Computed properties of InGaSe2 (Imma)

This crystal was modelled from InSe (Fm-3m) by replacing 50% of the In by Ga in an ordered pattern, then rearranging the Ga and In atoms into a pattern of space group Imma.

Method
Our DFT code relaxed the cell in r2SCAN, with our DFT code's soft PAW datasets, plane waves to 500 eV, Gaussian smearing of 0.1 eV. A copy was also relaxed with PBEsol (our DFT code).

Computing times, on virtual CPUs of a shared AMD EPYC server
Method | k-points | One run
r2SCAN (our DFT code) | 5×5×5 | 82 s on 2 CPUs
r2SCAN (GPAW) | 5×5×5 | not given
PBEsol (our DFT code) | 5×5×5 | 94 s on 1 CPU
r2SCAN-L (VASP) | 5×5×5 | not given
HSE06 (our DFT code) | 5×5×5 | 2.1 min on 12 CPUs
HISS (our DFT code) | 5×5×5 | 2.3 min on 12 CPUs
One run is the wall time to compute the 16-atom cell from scratch, at fixed geometry with those k-points, plus any analysis of its bands, orbitals and charges, which differs between methods.

The density of states is a broadened average over interpolated bands, and can be 20% or more from the value at the Fermi level itself.

Structure
The crystal is orthorhombic (Imma). Its primitive cell in extended XYZ format, in Å:
16
Lattice="5.6966 -5.7067 0.0046 -5.6966 -5.7067 -0.0046 -0.0046 5.7067 -5.6966" pbc="T T T"
Se -0.017 -5.707 -2.834
Se 2.846 -2.834 -2.846
Se -2.851 -2.873 -2.851
Se 0.012 0 -2.863
Se -2.825 -5.707 -0.026
Se 0 -2.873 0
Se 0 -8.541 0
Se 2.82 0 -5.671
Ga 0 0 0
Ga -2.848 -2.853 -0.002
Ga 2.848 -2.853 0.002
Ga -2.851 0 -2.851
In 0 -5.707 0
In -0.002 2.853 -2.848
In -0.002 -2.853 -2.848
In 2.846 0 -2.846

Properties
Method | Formation energy (eV/atom) | Volume per atom (Å³) | Bulk modulus (GPa) | Density of states within 0.4 eV of E_F (states/eV per atom)
r2SCAN | −0.463 | 23.15 | n/a | 0.33
PBEsol | −0.406 | 22.36 | 59 | 0.36

It has no band gap in r2SCAN, and the states at the Fermi level are mainly Se p and Ga s. It has none in HSE06 or HISS either.

Experiment
A sample of this composition has been made, with a cell that fits I4/mcm (quoted by Mobarak et al., 1997).

Stability
At 0 K, PBEsol finds no imaginary vibration at the zone centre, though the machine-learned potential PET-OMat-S finds it unstable, with imaginary vibration at the zone centre (down to 47i cm⁻¹). In r2SCAN another ordering, of space group R-3m, lies 10 meV/atom lower.